Relaxed structures: HgZnO2

In HgZnO2, every Zn atom was replaced by Mg, Co or Cd. Each began in the structure of HgZnO2, and the atoms and the lattice relaxed within its symmetry.

HgMgO2 (R3m), relaxed in PBEsol (VASP):
{"group": "R3m", "cell": {"a": 3.371, "c": 17.525}, "sites": [["Hg", "3a", 0, 0, 0.5081], ["Mg", "3a", 0, 0, 0.9986], ["O", "3a", 0, 0, 0.1093], ["O", "3a", 0, 0, 0.6341]]}

HgCdO2 (R3m), relaxed in PBEsol (VASP):
{"group": "R3m", "cell": {"a": 3.631, "c": 17.871}, "sites": [["Cd", "3a", 0, 0, 0.001], ["Hg", "3a", 0, 0, 0.4982], ["O", "3a", 0, 0, 0.3723], ["O", "3a", 0, 0, 0.8785]]}

HgCdO2 (R3m), held on the lattice of HgZnO2, relaxed in PBEsol (VASP):
{"group": "R3m", "cell": {"a": 3.331, "c": 17.798}, "sites": [["Cd", "3a", 0, 0, 0.0028], ["Hg", "3a", 0, 0, 0.5071], ["O", "3a", 0, 0, 0.1168], ["O", "3a", 0, 0, 0.6233]]}
